Relaxed structures from a DFT study of La on Ta's site in LiTaO3 (R3c)

They can include metastable forms and reference structures, such as a clean host or a free molecule. Learned potentials proposed many of the starting structures, and made any amorphous part.

A periodic cell (LaLi38O114Ta37, atomic moments summing to 1.7 μB), relaxed in r2SCAN:
190
Lattice="7.706 10.3812 4.6005 12.8434 -1.483 -4.6005 -5.1374 11.8642 -4.6005" pbc="T T T"
Li 7.699 10.386 -9.071
O 8.445 8.884 -7.586
O 6.023 10.469 -7.644
O 8.626 11.776 -7.605
Li 5.118 8.851 -6.95
Li 7.69 13.388 -6.942
Li 10.289 8.909 -6.849
Ta 10.282 5.938 -6.165
Ta 2.599 10.38 -6.163
Ta 10.282 14.811 -6.165
La 7.66 10.402 -5.938
O 6.443 8.56 -5.254
O 6.789 12.421 -5.254
O 12.223 3.004 -5.213
O 9.29 4.602 -5.206
O 6.805 5.693 -5.236
O 11.936 5.705 -5.214
O 4.518 7.447 -5.2
O 9.649 7.462 -5.206
O 11.981 8.97 -5.166
O 1.582 9.06 -5.208
O -0.91 10.168 -5.216
O 4.249 10.178 -5.203
O 9.739 10.196 -5.171
O 1.938 11.905 -5.205
O 12.234 11.893 -5.209
O 4.111 13.514 -5.233
O 9.286 13.501 -5.181
O 6.781 14.63 -5.201
O 11.938 14.614 -5.208
O 9.651 16.349 -5.203
O 11.855 17.965 -5.216
Li 10.301 2.943 -4.597
Li 0.005 11.86 -4.551
Li 12.866 16.325 -4.6
Li 7.762 7.289 -4.511
Li 2.525 7.421 -4.519
Li 12.876 7.362 -4.525
Li 5.017 11.924 -4.512
Li 10.359 11.899 -4.529
Li 7.744 16.372 -4.512
Ta 10.257 -0.018 -3.9
Ta 7.693 4.438 -3.895
Ta 12.847 4.444 -3.862
Ta 0.009 8.904 -3.862
Ta 10.313 8.927 -3.866
Ta -2.565 13.342 -3.858
Ta 12.861 13.316 -3.899
Ta 2.551 13.355 -3.864
Ta 10.275 17.808 -3.884
Ta 15.452 17.797 -3.885
Ta 5.092 8.893 -3.778
Ta 7.76 13.404 -3.77
O 10.897 1.558 -2.973
O 8.605 8.7 -2.98
O 5.893 10.455 -3.03
O 8.699 11.967 -2.968
O 13.767 17.542 -2.972
O 8.605 -0.197 -2.924
O 5.803 1.53 -2.91
O 3.591 3.135 -2.929
O 8.692 3.116 -2.913
O 13.862 3.122 -2.905
O 6.062 4.244 -2.925
O 11.205 4.24 -2.91
O 3.216 5.985 -2.926
O 8.331 5.99 -2.939
O 13.522 5.966 -2.92
O 11.335 7.54 -2.907
O 0.994 7.562 -2.911
O -1.633 8.694 -2.903
O 3.424 8.701 -2.911
O 13.815 8.686 -2.896
O 0.672 10.435 -2.925
O 16.07 10.433 -2.941
O -1.532 12.017 -2.91
O 3.633 12.033 -2.944
O 13.852 12.005 -2.925
O 0.94 13.135 -2.899
O 11.2 13.115 -2.934
O 16.34 13.146 -2.927
O 13.512 14.849 -2.914
O -1.895 14.882 -2.91
O 3.24 14.87 -2.923
O 8.418 14.951 -2.905
O 16.439 16.443 -2.924
O 1.014 16.454 -2.92
O 6.172 16.474 -2.926
O 11.291 16.48 -2.909
O 3.511 17.568 -2.936
O 8.635 17.616 -2.91
O 10.927 19.33 -2.914
O 6.068 7.584 -2.787
O 10.985 10.383 -2.8
O 6.123 13.217 -2.793
Li 10.284 5.934 -2.273
Li 15.433 5.932 -2.258
Li 0.011 14.814 -2.265
Li 10.309 14.85 -2.258
Li 15.449 14.818 -2.275
Li 7.711 19.293 -2.257
Li 7.693 1.461 -2.249
Li 0 5.918 -2.248
Li 5.123 5.911 -2.224
Li 2.575 10.41 -2.244
Li 7.742 10.363 -2.169
Li 12.893 10.358 -2.227
Li 5.147 14.869 -2.242
Ta 10.223 2.942 -1.622
Ta 0.028 2.954 -1.565
Ta 5.142 2.959 -1.569
Ta 2.558 7.388 -1.552
Ta 7.712 7.406 -1.566
Ta 12.842 7.413 -1.584
Ta 17.995 7.422 -1.576
Ta 0.005 11.813 -1.551
Ta 10.326 11.849 -1.555
Ta 5.159 11.892 -1.563
Ta 15.422 11.854 -1.587
Ta 2.585 16.307 -1.579
Ta 7.714 16.348 -1.55
Ta 12.886 16.268 -1.638
Ta 5.145 20.757 -1.569
O 1.694 2.765 -0.653
O 17.302 8.969 -0.685
O 4.174 10.519 -0.655
O 17.065 11.671 -0.66
O 1.938 17.825 -0.651
O 4.15 19.398 -0.659
O 1.948 0.039 -0.615
O 4.156 1.639 -0.631
O 6.795 2.763 -0.608
O 4.509 4.502 -0.622
O 9.658 4.488 -0.637
O 1.574 6.063 -0.61
O 6.737 6.087 -0.592
O 11.866 6.081 -0.61
O 4.214 7.189 -0.614
O 9.378 7.206 -0.637
O 14.514 7.192 -0.623
O 1.933 8.928 -0.605
O 12.23 8.944 -0.604
O 7.096 8.952 -0.618
O 9.285 10.546 -0.618
O 14.409 10.543 -0.621
O 19.55 10.546 -0.636
O 1.697 11.65 -0.645
O 6.807 11.639 -0.622
O 11.935 11.687 -0.576
O 4.501 13.37 -0.589
O 9.635 13.4 -0.638
O 14.77 13.389 -0.623
O 1.583 14.977 -0.616
O 6.721 15.008 -0.611
O 11.85 15.004 -0.635
O 4.24 16.087 -0.63
O 9.365 16.129 -0.608
O 7.056 17.865 -0.61
O 1.659 20.543 -0.632
Li 5.157 8.881 0.049
Li 10.297 8.899 0.043
Li 15.41 8.889 0.026
Li 2.581 13.333 0.039
Li 5.137 17.786 0.049
Li 2.59 4.432 0.05
Li 7.729 4.445 0.052
Li 7.715 13.347 0.053
Li 12.854 13.356 0.061
Ta 5.148 5.924 0.74
Ta 10.298 5.934 0.716
Ta 2.592 10.372 0.715
Ta 7.727 10.38 0.741
Ta 12.866 10.368 0.749
Ta 5.157 14.838 0.742
Ta 10.277 14.827 0.716
O 3.507 5.72 1.701
O 5.796 7.461 1.674
O 10.937 7.46 1.669
O 3.603 9.046 1.654
O 8.727 9.049 1.681
O 13.858 9.052 1.701
O 6.076 10.179 1.678
O 11.208 10.169 1.682
O 8.378 11.914 1.678
O 6.165 13.508 1.671
O 8.638 14.626 1.67
O 5.801 16.36 1.69
Li 7.72 7.399 2.338
Li 5.149 11.869 2.33
Li 10.296 11.868 2.352

A periodic cell (LaLi38O114Ta37, charge +2), relaxed in r2SCAN:
190
Lattice="7.706 10.3812 4.6005 12.8434 -1.483 -4.6005 -5.1374 11.8642 -4.6005" pbc="T T T"
O 6.091 10.474 -7.715
O 8.618 11.637 -7.537
O 8.618 8.562 -7.276
Li 10.532 8.904 -6.83
Li 7.7 13.294 -6.843
Ta 10.374 5.7 -6.365
Ta 2.642 10.346 -6.224
Ta 10.272 14.805 -6.194
O 8.346 7.886 -6.009
La 7.473 10.302 -5.87
O 9.581 7.487 -5.393
O 9.279 4.612 -5.256
O 4.372 10.159 -5.25
O 12.197 3.019 -5.237
O 6.781 5.69 -5.223
O 11.9 5.722 -5.232
O 4.577 7.512 -5.171
O 11.905 8.994 -5.222
O 1.647 9.058 -5.206
O -0.911 10.158 -5.223
O 9.627 10.215 -5.162
O 1.978 11.872 -5.222
O 12.225 11.898 -5.205
O 6.874 12.263 -5.181
O 4.141 13.534 -5.22
O 9.27 13.532 -5.203
O 11.924 14.597 -5.235
O 6.789 14.797 -5.158
O 9.667 16.372 -5.235
O 11.899 17.997 -5.17
Li 12.776 -1.393 -4.576
Li 2.498 7.357 -4.584
Li 12.814 7.38 -4.557
Li -0.022 11.848 -4.558
Li 10.302 11.949 -4.582
Li 12.743 16.267 -4.614
Li 7.733 16.366 -4.554
Li 10.279 2.955 -4.519
Li 5.08 11.959 -4.527
Li 7.62 7.149 -4.295
Ta 15.396 17.538 -4.063
Ta 10.287 0.037 -3.893
Ta 7.71 4.393 -3.87
Ta 12.82 4.425 -3.85
Ta 0.036 8.887 -3.892
Ta 2.556 13.292 -3.926
Ta 7.698 13.379 -3.853
Ta 12.863 13.353 -3.886
Ta 10.229 17.797 -3.919
Ta 4.901 8.895 -3.782
Ta 10.352 9.065 -3.841
Ta -2.62 13.315 -3.843
Li 12.821 19.214 -3.291
O 11.302 7.554 -2.974
O 6.169 7.665 -3.026
O 8.628 8.701 -3.034
O 5.869 10.417 -3.039
O 3.614 11.995 -2.96
O 16.467 16.311 -3.044
O 1.02 16.449 -2.972
O 10.92 19.352 -2.979
O 8.648 -0.189 -2.913
O 5.806 1.525 -2.907
O 10.938 1.556 -2.92
O 3.597 3.146 -2.927
O 8.727 3.112 -2.927
O 13.827 3.113 -2.906
O 6.072 4.228 -2.921
O 11.167 4.252 -2.939
O 3.234 6.031 -2.93
O 8.336 5.982 -2.947
O 13.487 5.96 -2.932
O 1.026 7.555 -2.916
O -1.612 8.636 -2.938
O 13.794 8.703 -2.902
O 0.649 10.424 -2.929
O 16.069 10.422 -2.933
O -1.518 12.023 -2.925
O 8.73 12.037 -2.933
O 13.869 12.027 -2.933
O 0.952 13.127 -2.908
O 11.217 13.145 -2.916
O 16.354 13.137 -2.932
O 3.256 14.833 -2.94
O -1.936 14.878 -2.926
O 13.49 14.901 -2.934
O 8.388 14.96 -2.931
O 6.133 16.503 -2.905
O 11.305 16.528 -2.919
O 3.487 17.584 -2.929
O 8.622 17.624 -2.927
O 13.85 17.62 -2.9
O 3.37 8.79 -2.823
O 11.031 10.44 -2.801
O 6.084 13.191 -2.817
Li 7.739 1.485 -2.28
Li 0.083 5.874 -2.292
Li 5.159 5.917 -2.262
Li 10.266 5.946 -2.314
Li 15.392 5.94 -2.281
Li -0.018 14.816 -2.296
Li 5.182 14.848 -2.318
Li 10.3 14.873 -2.277
Li 7.691 19.278 -2.274
Li 7.756 10.39 -2.197
Li 12.923 10.391 -2.202
Li 2.512 10.466 -2.188
Li 15.4 14.786 -2.237
Ta 2.61 16.191 -1.685
Ta 5.13 2.936 -1.565
Ta 0.021 2.979 -1.585
Ta 7.73 7.445 -1.588
Ta 12.809 7.424 -1.616
Ta 18.015 7.418 -1.615
Ta 5.172 11.82 -1.621
Ta 0.012 11.859 -1.57
Ta 15.426 11.853 -1.592
Ta 7.723 16.294 -1.588
Ta 12.867 16.341 -1.598
Ta 5.158 20.776 -1.589
Ta 10.32 2.983 -1.539
Ta 2.516 7.364 -1.51
Ta 10.302 11.917 -1.545
O 6.691 6.133 -0.676
O 14.488 7.19 -0.661
O 17.342 8.939 -0.662
O 7.078 8.968 -0.653
O 19.533 10.568 -0.665
O 6.701 14.977 -0.651
O 4.227 16.071 -0.658
O 1.851 17.749 -0.666
O 1.904 0.007 -0.585
O 4.129 1.628 -0.639
O 1.655 2.736 -0.629
O 6.789 2.739 -0.61
O 4.505 4.498 -0.626
O 9.601 4.529 -0.639
O 1.552 6.031 -0.606
O 11.829 6.106 -0.627
O 4.213 7.211 -0.631
O 9.355 7.248 -0.638
O 1.904 8.905 -0.568
O 12.221 8.945 -0.603
O 4.156 10.511 -0.648
O 14.411 10.54 -0.625
O 9.286 10.555 -0.641
O 1.683 11.627 -0.644
O 6.803 11.638 -0.642
O 11.926 11.689 -0.566
O 17.071 11.664 -0.648
O 4.469 13.325 -0.621
O 9.641 13.431 -0.609
O 14.78 13.388 -0.636
O 1.575 14.969 -0.641
O 11.846 15.036 -0.629
O 9.362 16.114 -0.614
O 7.102 17.861 -0.641
O 4.121 19.422 -0.637
O 1.659 20.538 -0.543
Li 7.683 4.459 -0.081
Li 5.186 17.772 -0.139
Li 2.588 4.388 0.043
Li 5.157 8.889 0.044
Li 10.296 8.914 0.045
Li 15.422 8.877 -0.044
Li 2.531 13.297 0.035
Li 7.727 13.353 0.031
Li 12.856 13.369 0.057
Ta 5.114 14.707 0.639
Ta 5.13 5.922 0.71
Ta 10.281 5.925 0.705
Ta 2.584 10.363 0.724
Ta 7.744 10.402 0.719
Ta 12.87 10.378 0.738
Ta 10.306 14.858 0.727
O 6.168 13.48 1.633
O 5.889 16.261 1.628
O 3.501 5.732 1.678
O 5.816 7.452 1.665
O 10.904 7.461 1.678
O 3.603 9.039 1.67
O 8.73 9.059 1.661
O 13.878 9.066 1.714
O 6.096 10.172 1.675
O 11.21 10.172 1.699
O 8.385 11.92 1.67
O 8.655 14.626 1.676
Li 7.742 7.414 2.14
Li 5.161 11.847 2.352
Li 10.302 11.893 2.36

A periodic cell (LaLi38O114Ta37, charge +4), relaxed in r2SCAN:
190
Lattice="7.706 10.3812 4.6005 12.8434 -1.483 -4.6005 -5.1374 11.8642 -4.6005" pbc="T T T"
Li 7.623 10.444 -9.082
O 6.053 10.538 -7.606
O 8.604 11.701 -7.584
O 8.215 8.722 -7.306
Li 5.004 9.011 -7.079
Li 10.338 8.896 -6.713
O 7.242 8.123 -6.401
Ta 10.266 5.916 -6.175
Ta 2.581 10.356 -6.188
Ta 10.227 14.772 -6.171
La 7.563 10.645 -5.832
O 4.358 10.134 -5.317
O 6.749 12.795 -5.347
O 4.069 13.497 -5.26
O 6.712 14.273 -5.306
O 12.215 2.983 -5.183
O 9.263 4.589 -5.224
O 6.791 5.733 -5.232
O 11.923 5.675 -5.222
O 9.69 7.44 -5.198
O 4.593 7.513 -5.199
O 11.938 9.003 -5.179
O 1.625 9.053 -5.183
O -0.889 10.169 -5.231
O 9.614 10.173 -5.19
O 1.936 11.883 -5.203
O 12.241 11.906 -5.185
O 11.904 14.571 -5.232
O 9.651 16.324 -5.175
O 11.889 17.952 -5.209
O 9.277 13.462 -5.131
Li 10.284 2.916 -4.715
Li 12.713 16.221 -4.733
Li 12.844 7.378 -4.552
Li 7.89 7.211 -4.461
Li 2.506 7.365 -4.542
Li -0.009 11.852 -4.534
Li 4.962 11.945 -4.489
Li 10.389 11.855 -4.512
Li 7.804 16.492 -4.437
Ta 15.555 17.603 -4.237
Ta 10.207 -0.017 -3.928
Ta 7.623 4.46 -3.941
Ta 12.815 4.459 -3.851
Ta 10.308 8.946 -3.866
Ta -2.575 13.306 -3.855
Ta 2.524 13.316 -3.899
Ta 12.846 13.362 -3.88
Ta 10.268 17.829 -3.932
Ta 0.013 8.929 -3.839
Ta 4.949 8.886 -3.792
Ta 7.849 13.408 -3.662
O 5.913 10.461 -3.185
O 10.833 1.582 -3.041
O 6.155 7.647 -2.993
O 8.612 8.687 -2.989
O 16.05 10.435 -2.955
O 3.632 12.02 -2.968
O 6.215 16.447 -2.952
O 16.427 16.443 -2.972
O 1.028 16.463 -2.951
O 10.895 19.362 -2.959
O 8.584 -0.198 -2.93
O 5.779 1.527 -2.907
O 3.563 3.138 -2.913
O 8.592 3.078 -2.943
O 13.839 3.119 -2.896
O 6.029 4.243 -2.927
O 11.195 4.229 -2.86
O 3.209 6.016 -2.941
O 8.336 5.955 -2.945
O 13.51 5.963 -2.914
O 1.005 7.576 -2.898
O 11.328 7.555 -2.908
O -1.635 8.692 -2.91
O 13.812 8.688 -2.894
O 0.671 10.452 -2.919
O 8.703 11.922 -2.936
O -1.547 12.002 -2.896
O 13.841 12.031 -2.933
O 0.927 13.144 -2.903
O 11.202 13.142 -2.903
O 16.329 13.147 -2.947
O 3.253 14.838 -2.92
O -1.945 14.859 -2.906
O 8.476 14.967 -2.891
O 13.493 14.956 -2.94
O 11.409 16.578 -2.921
O 3.514 17.561 -2.936
O 8.663 17.603 -2.911
Li 12.769 1.526 -2.769
O 3.415 8.781 -2.832
O 10.98 10.42 -2.835
O 6.152 13.199 -2.818
O 13.976 17.866 -2.702
Li 7.632 1.42 -2.257
Li 15.419 5.931 -2.302
Li 10.283 5.952 -2.271
Li 12.893 10.37 -2.287
Li -0.035 14.829 -2.266
Li 5.194 14.843 -2.263
Li 15.423 14.83 -2.322
Li 7.713 19.275 -2.251
Li -0.038 5.933 -2.244
Li 5.123 5.938 -2.243
Li 7.709 10.324 -2.174
Li 2.537 10.458 -2.185
Li 10.333 14.856 -2.21
Ta 10.061 2.952 -1.734
Ta 2.61 16.195 -1.667
Ta -0.002 2.946 -1.567
Ta 5.115 2.953 -1.561
Ta 7.712 7.401 -1.598
Ta 12.832 7.428 -1.604
Ta 18.013 7.406 -1.598
Ta 5.152 11.873 -1.586
Ta 15.407 11.871 -1.621
Ta 5.226 20.843 -1.648
Ta 2.51 7.355 -1.516
Ta 0.007 11.847 -1.54
Ta 10.34 11.851 -1.526
Ta 12.799 16.253 -1.545
Ta 7.721 16.361 -1.527
O 6.686 6.108 -0.651
O 17.316 8.936 -0.673
O 4.176 10.515 -0.664
O 6.806 11.602 -0.655
O 17.046 11.654 -0.695
O 14.739 13.398 -0.651
O 1.904 -0.035 -0.562
O 4.12 1.622 -0.63
O 1.654 2.72 -0.637
O 6.77 2.757 -0.601
O 9.673 4.445 -0.621
O 4.475 4.486 -0.608
O 1.563 6.036 -0.582
O 11.863 6.088 -0.609
O 4.206 7.189 -0.627
O 9.353 7.17 -0.635
O 14.523 7.18 -0.647
O 1.918 8.911 -0.58
O 7.095 8.928 -0.624
O 12.218 8.94 -0.593
O 9.299 10.537 -0.61
O 14.412 10.538 -0.623
O 19.53 10.541 -0.634
O 1.695 11.635 -0.648
O 11.946 11.682 -0.568
O 4.515 13.361 -0.626
O 9.636 13.407 -0.622
O 1.574 14.99 -0.618
O 6.719 15.01 -0.626
O 11.846 14.985 -0.601
O 4.224 16.101 -0.642
O 9.384 16.117 -0.614
O 1.833 17.771 -0.632
O 7.088 17.879 -0.61
O 4.243 19.373 -0.641
O 1.688 20.532 -0.581
Li 7.688 4.472 -0.009
Li 5.154 8.871 0.041
Li 10.273 8.875 0.001
Li 15.42 8.872 -0.017
Li 2.572 13.315 0.029
Li 7.692 13.329 0.048
Li 2.554 4.389 0.056
Li 12.838 13.326 0.102
Li 5.247 17.719 0.07
Ta 5.1 5.91 0.723
Ta 10.317 5.911 0.712
Ta 2.591 10.363 0.716
Ta 7.734 10.389 0.727
Ta 12.913 10.37 0.709
Ta 5.148 14.824 0.724
Ta 10.228 14.83 0.764
O 3.497 5.701 1.72
O 5.792 7.448 1.663
O 10.932 7.447 1.669
O 3.622 9.05 1.665
O 8.749 9.045 1.666
O 13.855 9.05 1.721
O 6.1 10.161 1.694
O 11.216 10.194 1.688
O 8.368 11.924 1.66
O 6.151 13.501 1.661
O 8.605 14.65 1.696
O 5.79 16.353 1.665
Li 7.726 7.402 1.847
Li 5.13 11.858 2.304
Li 10.275 11.921 2.338

A periodic cell (LaLi38O114Ta37, charge -1, atomic moments summing to 0.9 μB), relaxed in r2SCAN:
190
Lattice="7.706 10.3812 4.6005 12.8434 -1.483 -4.6005 -5.1374 11.8642 -4.6005" pbc="T T T"
Li 7.708 10.393 -9.064
O 8.619 11.802 -7.653
O 8.45 8.891 -7.595
O 6.018 10.473 -7.636
Li 7.683 13.394 -6.955
Li 5.143 8.87 -6.867
Li 10.29 8.903 -6.849
Ta 10.269 5.929 -6.173
Ta 2.586 10.375 -6.168
Ta 10.273 14.807 -6.168
La 7.69 10.445 -5.931
O 6.753 12.441 -5.251
O 12.216 2.996 -5.218
O 9.267 4.601 -5.209
O 6.759 5.702 -5.213
O 11.919 5.7 -5.216
O 4.352 7.384 -5.17
O 9.649 7.456 -5.201
O 6.538 8.679 -5.166
O 11.988 8.955 -5.165
O 1.56 9.058 -5.218
O -0.924 10.164 -5.215
O 4.232 10.163 -5.218
O 9.771 10.192 -5.158
O 1.932 11.901 -5.208
O 12.236 11.89 -5.209
O 4.102 13.517 -5.235
O 9.269 13.484 -5.198
O 6.77 14.641 -5.195
O 11.923 14.602 -5.209
O 9.632 16.339 -5.206
O 11.845 17.949 -5.219
Li 10.288 2.948 -4.592
Li 12.849 16.304 -4.552
Li 7.735 7.328 -4.529
Li 2.517 7.412 -4.522
Li 12.879 7.35 -4.527
Li 0 11.85 -4.547
Li 4.998 11.894 -4.516
Li 10.368 11.904 -4.539
Li 7.741 16.37 -4.514
Ta 10.253 -0.027 -3.898
Ta 7.676 4.445 -3.9
Ta 12.86 4.445 -3.883
Ta 5.157 8.839 -3.868
Ta 0.003 8.901 -3.861
Ta 10.315 8.911 -3.86
Ta -2.565 13.345 -3.869
Ta 12.859 13.343 -3.869
Ta 2.545 13.354 -3.865
Ta 10.271 17.799 -3.882
Ta 15.422 17.806 -3.858
Ta 7.744 13.403 -3.77
O 10.886 1.557 -2.976
O 5.829 10.446 -2.998
O 8.681 11.95 -2.981
O 8.593 -0.202 -2.93
O 5.796 1.523 -2.916
O 3.577 3.109 -2.928
O 8.681 3.12 -2.915
O 13.862 3.117 -2.918
O 6.048 4.239 -2.922
O 11.208 4.232 -2.917
O 3.203 5.939 -2.899
O 8.334 5.979 -2.933
O 13.521 5.962 -2.919
O 11.337 7.522 -2.904
O 0.985 7.556 -2.918
O -1.647 8.687 -2.908
O 3.443 8.66 -2.91
O 8.628 8.686 -2.941
O 13.805 8.683 -2.891
O 0.666 10.428 -2.928
O 16.061 10.43 -2.937
O -1.54 12.013 -2.911
O 3.614 12.033 -2.941
O 13.84 12.003 -2.92
O 0.931 13.129 -2.904
O 11.181 13.1 -2.936
O 16.323 13.145 -2.928
O -1.893 14.881 -2.916
O 3.224 14.868 -2.921
O 8.411 14.945 -2.907
O 13.477 14.859 -2.905
O 1.003 16.447 -2.909
O 16.417 16.444 -2.915
O 6.159 16.463 -2.924
O 11.275 16.458 -2.931
O 3.502 17.564 -2.927
O 8.628 17.612 -2.908
O 13.752 17.56 -2.916
O 10.922 19.321 -2.915
O 6.079 7.544 -2.788
O 10.986 10.367 -2.789
O 6.119 13.213 -2.783
Li 7.69 1.462 -2.254
Li 0.001 5.913 -2.256
Li 10.285 5.923 -2.275
Li 15.43 5.931 -2.265
Li 2.589 10.374 -2.272
Li 15.398 14.827 -2.27
Li 7.706 19.287 -2.25
Li 5.116 5.898 -2.22
Li 7.708 10.343 -2.193
Li 12.886 10.357 -2.226
Li 0.004 14.804 -2.246
Li 10.309 14.819 -2.245
Li 5.136 14.856 -2.233
Ta 10.22 2.944 -1.63
Ta 0.026 2.95 -1.571
Ta 5.133 2.953 -1.576
Ta 2.583 7.415 -1.584
Ta 7.701 7.393 -1.566
Ta 12.838 7.401 -1.579
Ta 17.981 7.414 -1.574
Ta 10.31 11.833 -1.562
Ta 5.153 11.86 -1.574
Ta 15.41 11.853 -1.587
Ta 2.57 16.307 -1.57
Ta 12.8 16.333 -1.564
Ta 5.128 20.741 -1.565
Ta -0.004 11.816 -1.543
Ta 7.705 16.341 -1.55
O 1.7 2.77 -0.676
O 17.289 8.961 -0.683
O 17.053 11.67 -0.661
O 4.131 19.394 -0.652
O 1.941 0.036 -0.627
O 4.156 1.623 -0.638
O 6.784 2.758 -0.612
O 4.503 4.49 -0.617
O 9.648 4.485 -0.638
O 1.56 6.081 -0.623
O 6.735 6.071 -0.579
O 11.862 6.071 -0.601
O 4.214 7.18 -0.603
O 9.373 7.191 -0.628
O 14.511 7.186 -0.623
O 1.93 8.931 -0.606
O 7.081 8.936 -0.616
O 12.22 8.932 -0.601
O 4.162 10.517 -0.639
O 9.272 10.531 -0.616
O 14.398 10.538 -0.623
O 19.54 10.54 -0.642
O 1.691 11.65 -0.64
O 6.797 11.627 -0.618
O 11.918 11.673 -0.578
O 4.496 13.364 -0.596
O 9.613 13.379 -0.645
O 14.759 13.387 -0.622
O 1.574 14.978 -0.606
O 6.708 15.004 -0.612
O 11.825 14.951 -0.64
O 4.227 16.088 -0.626
O 9.348 16.111 -0.602
O 1.921 17.823 -0.636
O 7.044 17.857 -0.612
O 1.641 20.54 -0.619
Li 2.576 4.447 0.035
Li 5.147 8.874 0.04
Li 10.286 8.886 0.042
Li 15.398 8.888 0.029
Li 2.573 13.33 0.035
Li 7.701 13.338 0.045
Li 12.843 13.345 0.047
Li 7.723 4.433 0.055
Li 5.124 17.782 0.052
Ta 5.142 5.918 0.742
Ta 10.284 5.924 0.717
Ta 2.578 10.372 0.715
Ta 7.716 10.366 0.739
Ta 12.852 10.362 0.746
Ta 5.14 14.82 0.735
Ta 10.273 14.81 0.715
O 3.5 5.716 1.703
O 10.928 7.447 1.672
O 5.79 7.452 1.683
O 3.591 9.042 1.656
O 8.715 9.034 1.679
O 13.848 9.044 1.693
O 6.065 10.166 1.68
O 11.197 10.158 1.679
O 8.365 11.897 1.677
O 6.15 13.498 1.671
O 8.618 14.608 1.657
O 5.785 16.348 1.689
Li 10.285 11.849 2.345
Li 5.14 11.862 2.327
Li 7.712 7.391 2.351
